Relaxed structures: CdHgS2

In CdHgS2, one S atom in 14 (next to 3 Cd and 1 Hg) was replaced by P, As or Se. All runs used one cell of 28 atoms, in which the atoms and the lattice relaxed.

P substituting for S (next to 3 Cd and 1 Hg) in CdHgS2 (R3m), 1 in 14, spin-polarized, relaxed in r2SCAN (VASP):
{"group": "R3", "cell": {"a": 11.048, "c": 20.467}, "sites": [["Cd", "3a", 0, 0, 0.4281], ["Cd", "9b", 0.0478, 0.2373, 0.0948], ["Cd", "9b", 0.1405, 0.7121, 0.4265], ["Hg", "3a", 0, 0, 0.9422], ["Hg", "9b", 0.0575, 0.2428, 0.5952], ["Hg", "9b", 0.1436, 0.7142, 0.9274], ["P", "3a", 0, 0, 0.06], ["S", "3a", 0, 0, 0.5529], ["S", "9b", 0.0453, 0.2368, 0.7203], ["S", "9b", 0.0491, 0.2428, 0.2204], ["S", "9b", 0.144, 0.7105, 0.551], ["S", "9b", 0.1442, 0.7142, 0.0534]]}

P substituting for S (next to 3 Cd and 1 Hg) in CdHgS2 (R3m), 1 in 14, spin-polarized, relaxed in PBE (VASP):
{"group": "R3", "cell": {"a": 11.156, "c": 20.657}, "sites": [["Cd", "3a", 0, 0, 0.7137], ["Cd", "9b", 0.0476, 0.2367, 0.3801], ["Cd", "9b", 0.141, 0.7127, 0.7126], ["Hg", "3a", 0, 0, 0.227], ["Hg", "9b", 0.0552, 0.2418, 0.881], ["Hg", "9b", 0.1427, 0.7137, 0.2133], ["P", "3a", 0, 0, 0.3451], ["S", "3a", 0, 0, 0.8384], ["S", "9b", 0.0458, 0.2367, 0.0062], ["S", "9b", 0.0484, 0.2417, 0.5058], ["S", "9b", 0.1438, 0.7116, 0.837], ["S", "9b", 0.144, 0.714, 0.3393]]}

As substituting for S (next to 3 Cd and 1 Hg) in CdHgS2 (R3m), 1 in 14, spin-polarized, relaxed in r2SCAN (VASP):
{"group": "R3", "cell": {"a": 11.082, "c": 20.5}, "sites": [["As", "3a", 0, 0, 0.5098], ["Cd", "3a", 0, 0, 0.1432], ["Cd", "9b", 0.0442, 0.8057, 0.8116], ["Cd", "9b", 0.1375, 0.4211, 0.1424], ["Hg", "3a", 0, 0, 0.6321], ["Hg", "9b", 0.0479, 0.8108, 0.3115], ["Hg", "9b", 0.1491, 0.4244, 0.6426], ["S", "3a", 0, 0, 0.0186], ["S", "9b", 0.0441, 0.8094, 0.6874], ["S", "9b", 0.046, 0.811, 0.1852], ["S", "9b", 0.1389, 0.4229, 0.0171], ["S", "9b", 0.1425, 0.4319, 0.5177]]}

As substituting for S (next to 3 Cd and 1 Hg) in CdHgS2 (R3m), 1 in 14, spin-polarized, relaxed in PBE (VASP):
{"group": "R3", "cell": {"a": 11.193, "c": 20.698}, "sites": [["As", "3a", 0, 0, 0.9391], ["Cd", "3a", 0, 0, 0.5719], ["Cd", "9b", 0.0448, 0.8062, 0.2398], ["Cd", "9b", 0.1374, 0.4213, 0.5712], ["Hg", "3a", 0, 0, 0.0618], ["Hg", "9b", 0.0472, 0.8097, 0.7397], ["Hg", "9b", 0.1477, 0.4254, 0.0712], ["S", "3a", 0, 0, 0.4474], ["S", "9b", 0.0452, 0.809, 0.1158], ["S", "9b", 0.0459, 0.8108, 0.6135], ["S", "9b", 0.1392, 0.4241, 0.4459], ["S", "9b", 0.1431, 0.4321, 0.9461]]}

Se substituting for S (next to 3 Cd and 1 Hg) in CdHgS2 (R3m), 1 in 14, relaxed in r2SCAN (VASP):
{"group": "R3", "cell": {"a": 11.1, "c": 20.496}, "sites": [["Cd", "3a", 0, 0, 0.4283], ["Cd", "9b", 0.0496, 0.2463, 0.0961], ["Cd", "9b", 0.1406, 0.7124, 0.4275], ["Hg", "3a", 0, 0, 0.9249], ["Hg", "9b", 0.0492, 0.2381, 0.5963], ["Hg", "9b", 0.1443, 0.7158, 0.9283], ["S", "3a", 0, 0, 0.553], ["S", "9b", 0.0455, 0.2358, 0.7216], ["S", "9b", 0.0488, 0.2401, 0.2205], ["S", "9b", 0.1413, 0.7143, 0.552], ["S", "9b", 0.1435, 0.7129, 0.0541], ["Se", "3a", 0, 0, 0.0547]]}

Se substituting for S (next to 3 Cd and 1 Hg) in CdHgS2 (R3m), 1 in 14, relaxed in PBE (VASP):
{"group": "R3", "cell": {"a": 11.203, "c": 20.706}, "sites": [["Cd", "3a", 0, 0, 0.4283], ["Cd", "9b", 0.0495, 0.2463, 0.0961], ["Cd", "9b", 0.1408, 0.7126, 0.4276], ["Hg", "3a", 0, 0, 0.9251], ["Hg", "9b", 0.0488, 0.238, 0.5962], ["Hg", "9b", 0.1438, 0.7154, 0.9284], ["S", "3a", 0, 0, 0.5529], ["S", "9b", 0.0456, 0.2358, 0.7215], ["S", "9b", 0.0484, 0.2398, 0.2204], ["S", "9b", 0.1414, 0.7143, 0.552], ["S", "9b", 0.1435, 0.713, 0.0542], ["Se", "3a", 0, 0, 0.0548]]}
